Relaxed structures: Na2Se

Films of Na2Se with (110) faces were cut to different thicknesses. Each has the bulk's composition, and bare surfaces. The in-plane lattice was held at the bulk's, and all atoms relaxed.

The (110) surface of Na2Se (Fm-3m), 4.8 Å film, relaxed in r2SCAN (VASP):
6
Lattice="4.7872 0 0 0 6.7702 0 0 0 15.4174" pbc="T T F"
Na 0 1.838 6.581
Na 0 4.932 6.581
Se 2.394 3.385 6.679
Se 0 0 8.738
Na 2.394 1.547 8.837
Na 2.394 5.223 8.837

The (110) surface of Na2Se (Fm-3m), 4.8 Å film, relaxed in LDA (CP2K):
6
Lattice="4.7143 0 0 0 6.6671 0 0 0 15.4174" pbc="T T F"
Na 0 1.792 6.592
Na 0 4.875 6.592
Se 2.357 3.334 6.691
Se 0 0 8.727
Na 2.357 1.541 8.826
Na 2.357 5.126 8.826

The (110) surface of Na2Se (Fm-3m), 9.7 Å film, relaxed in r2SCAN (VASP):
12
Lattice="4.7872 0 0 0 6.7702 0 0 0 20.2521" pbc="T T F"
Na 0 1.84 6.608
Se 2.394 3.385 6.616
Na 0 4.931 6.608
Se 0 0 8.851
Na 2.394 1.699 8.949
Na 2.394 5.071 8.949
Na 0 1.686 11.303
Na 0 5.084 11.303
Se 2.394 3.385 11.401
Se 0 0 13.636
Na 2.394 1.546 13.645
Na 2.394 5.225 13.645

The (110) surface of Na2Se (Fm-3m), 9.7 Å film, relaxed in LDA (CP2K):
12
Lattice="4.7143 0 0 0 6.6671 0 0 0 20.2521" pbc="T T F"
Na 0 1.795 6.666
Se 2.357 3.334 6.692
Na 0 4.872 6.666
Se 0 0 8.874
Na 2.357 1.668 8.983
Na 2.357 4.999 8.983
Na 0 1.666 11.269
Na 0 5.002 11.269
Se 2.357 3.334 11.379
Se 0 0 13.56
Na 2.357 1.539 13.586
Na 2.357 5.128 13.586

The (110) surface of Na2Se (Fm-3m), 14.5 Å film, relaxed in r2SCAN (VASP):
18
Lattice="4.7872 0 0 0 6.7702 0 0 0 25.0869" pbc="T T F"
Na 0 1.841 6.635
Se 2.394 3.385 6.63
Na 0 4.929 6.635
Se 0 0 8.893
Na 2.394 1.699 8.961
Na 2.394 5.071 8.961
Na 0 1.698 11.331
Na 0 5.072 11.331
Se 2.394 3.385 11.375
Se 0 0 13.712
Na 2.394 1.687 13.755
Na 2.394 5.083 13.755
Na 0 1.686 16.126
Na 0 5.084 16.126
Se 2.394 3.385 16.194
Se 0 0 18.457
Na 2.394 1.544 18.451
Na 2.394 5.226 18.451

The (110) surface of Na2Se (Fm-3m), 14.5 Å film, relaxed in LDA (CP2K):
18
Lattice="4.7143 0 0 0 6.6671 0 0 0 25.0869" pbc="T T F"
Na 0 1.795 6.707
Se 2.357 3.334 6.718
Na 0 4.872 6.707
Se 0 0 8.935
Na 2.357 1.672 9.016
Na 2.357 4.995 9.016
Na 0 1.667 11.33
Na 0 5 11.33
Se 2.357 3.334 11.398
Se 0 0 13.689
Na 2.357 1.666 13.756
Na 2.357 5.001 13.756
Na 0 1.662 16.071
Na 0 5.005 16.071
Se 2.357 3.334 16.152
Se 0 0 18.369
Na 2.357 1.539 18.379
Na 2.357 5.128 18.379

The (110) surface of Na2Se (Fm-3m), 19.3 Å film, relaxed in r2SCAN (VASP):
24
Lattice="4.7872 0 0 0 6.7702 0 0 0 29.9216" pbc="T T F"
Na 0 1.839 6.661
Se 2.394 3.385 6.652
Na 0 4.931 6.661
Se 0 0 8.923
Na 2.394 1.701 8.979
Na 2.394 5.069 8.979
Na 0 1.693 11.367
Se 2.394 3.385 11.386
Na 0 5.077 11.367
Se 0 0 13.756
Na 2.394 1.692 13.762
Na 2.394 5.078 13.762
Na 0 1.693 16.16
Se 2.394 3.385 16.166
Na 0 5.077 16.16
Se 0 0 18.536
Na 2.394 1.692 18.555
Na 2.394 5.078 18.555
Na 0 1.684 20.943
Na 0 5.086 20.943
Se 2.394 3.385 20.999
Se 0 0 23.269
Na 2.394 1.546 23.261
Na 2.394 5.224 23.261

The (110) surface of Na2Se (Fm-3m), 19.3 Å film, relaxed in PBE (VASP):
24
Lattice="4.8347 0 0 0 6.8374 0 0 0 29.9216" pbc="T T F"
Se 2.417 3.419 6.541
Na 0 1.861 6.571
Na 0 4.976 6.571
Se 0 0 8.841
Na 2.417 1.725 8.903
Na 2.417 5.113 8.903
Na 0 1.71 11.311
Se 2.417 3.419 11.344
Na 0 5.127 11.311
Se 0 0 13.734
Na 2.417 1.712 13.754
Na 2.417 5.126 13.754
Na 0 1.707 16.168
Se 2.417 3.419 16.187
Na 0 5.13 16.168
Se 0 0 18.577
Na 2.417 1.709 18.61
Na 2.417 5.129 18.61
Na 0 1.694 21.019
Na 0 5.143 21.019
Se 2.417 3.419 21.08
Se 0 0 23.381
Na 2.417 1.558 23.35
Na 2.417 5.28 23.35
